Relaxed structures: MgCdZn2S4

One point defect at a time was put into MgCdZn2S4: S vacancy (next to 2 Mg and 2 Zn); Cd vacancy. The perfect cell has 32 atoms. Its lattice was held, and the atoms relaxed.

MgCdZn2S4 (Amm2), relaxed in PBEsol (VASP):
{"group": "Amm2", "cell": {"a": 3.907, "b": 7.8, "c": 11.213}, "sites": [["Cd", "2b", 0.5, 0, 0.4984], ["Mg", "2b", 0.5, 0, 0.0016], ["S", "2a", 0, 0, 0.1327], ["S", "2a", 0, 0, 0.6375], ["S", "4e", 0.5, 0.2434, 0.8648], ["Zn", "4d", 0, 0.2488, 0.2501]]}

A neutral S vacancy (next to 2 Mg and 2 Zn) in MgCdZn2S4 (Amm2), 32-atom cell, relaxed in PBEsol (VASP):
{"group": "Cmm2", "cell": {"a": 7.814, "b": 15.6, "c": 11.213}, "sites": [["Cd", "4c", 0.25, 0.25, 0.9991], ["Cd", "4d", 0.2476, 0.5, 0.5024], ["Mg", "4c", 0.25, 0.25, 0.5032], ["Mg", "4d", 0.2379, 0, 0.9869], ["S", "2a", 0, 0, 0.3633], ["S", "2b", 0, 0.5, 0.3608], ["S", "2b", 0, 0.5, 0.866], ["S", "4e", 0, 0.2419, 0.8602], ["S", "4e", 0, 0.2516, 0.3674], ["S", "8f", 0.2449, 0.1262, 0.6408], ["S", "8f", 0.2473, 0.1198, 0.1303], ["Zn", "4e", 0, 0.1026, 0.7652], ["Zn", "4e", 0, 0.1259, 0.2498], ["Zn", "4e", 0, 0.3717, 0.7499], ["Zn", "4e", 0, 0.3757, 0.2453]]}

A neutral Cd vacancy in MgCdZn2S4 (Amm2), 32-atom cell, spin-polarized, relaxed in PBEsol (VASP):
{"group": "Cmm2", "cell": {"a": 7.814, "b": 15.6, "c": 11.213}, "sites": [["Cd", "2a", 0, 0, 0.4952], ["Cd", "4e", 0, 0.2479, 0.001], ["Mg", "2a", 0, 0, 0.0003], ["Mg", "2b", 0, 0.5, 0.9978], ["Mg", "4e", 0, 0.2564, 0.4992], ["S", "4c", 0.25, 0.25, 0.3673], ["S", "4c", 0.25, 0.25, 0.8592], ["S", "4d", 0.2324, 0.5, 0.3709], ["S", "4d", 0.2479, 0, 0.868], ["S", "4e", 0, 0.1212, 0.1386], ["S", "4e", 0, 0.1294, 0.6327], ["S", "4e", 0, 0.3772, 0.1344], ["S", "4e", 0, 0.382, 0.6312], ["Zn", "8f", 0.2458, 0.3775, 0.7449], ["Zn", "8f", 0.2478, 0.3778, 0.2551]]}
